Relaxed structures from a DFT study of B on Se's site in ZnSe (F-43m)

They can include metastable forms and reference structures, such as a clean host or a free molecule. Learned potentials proposed many of the starting structures, and made any amorphous part.

A periodic cell (BSe26Zn27, atomic moments summing to 1.7 μB), relaxed in HSE06:
54
Lattice="-8.4998 0 8.4998 0 8.4998 8.4998 -8.4998 8.4998 0" pbc="T T T"
Zn -8.498 5.675 2.834
Zn -11.327 8.501 2.837
Se -4.252 4.242 4.238
Se -7.074 7.105 4.222
Se -9.892 9.927 4.226
Zn -8.502 2.839 5.679
Zn -2.833 2.842 5.665
Zn -11.332 5.669 5.67
Zn -5.662 5.676 5.66
Zn -14.162 8.5 5.673
Zn -8.498 8.502 5.655
Se -7.066 4.227 7.102
Se -9.906 7.078 7.082
Se -4.251 7.089 7.089
Se -12.769 9.922 7.106
Se -7.08 9.914 7.076
Se -9.905 12.742 7.087
Zn -11.318 2.839 8.496
Zn -14.16 5.679 8.495
Zn -8.501 5.654 8.499
Zn -2.828 5.675 8.497
Zn -11.335 8.498 8.493
Zn -5.672 8.51 8.507
Zn -8.492 11.33 8.505
Zn -16.899 8.605 8.6
Zn -14.263 11.242 8.599
Se -9.894 4.223 9.935
Se -12.774 7.111 9.922
Se -7.082 7.07 9.916
B -15.581 9.934 9.912
Se -9.921 9.909 9.915
Se -4.237 9.915 9.915
Se -12.766 12.726 9.907
Se -7.076 12.754 9.913
Se -9.889 15.606 9.912
Zn -14.264 8.61 11.23
Zn -16.897 11.238 11.231
Zn -11.336 5.68 11.329
Zn -8.49 8.509 11.326
Zn -11.337 11.339 11.335
Zn -5.671 11.329 11.326
Zn -14.165 14.158 11.336
Se -9.908 7.087 12.743
Se -12.77 9.905 12.721
Se -15.595 12.724 12.73
Se -7.081 9.913 12.761
Se -9.914 12.749 12.753
Se -12.748 15.575 12.75
Zn -8.497 5.678 14.168
Zn -11.331 8.508 14.162
Zn -14.162 11.336 14.152
Se -9.889 9.902 15.608
Se -12.75 12.741 15.583
Se -15.587 15.606 15.61
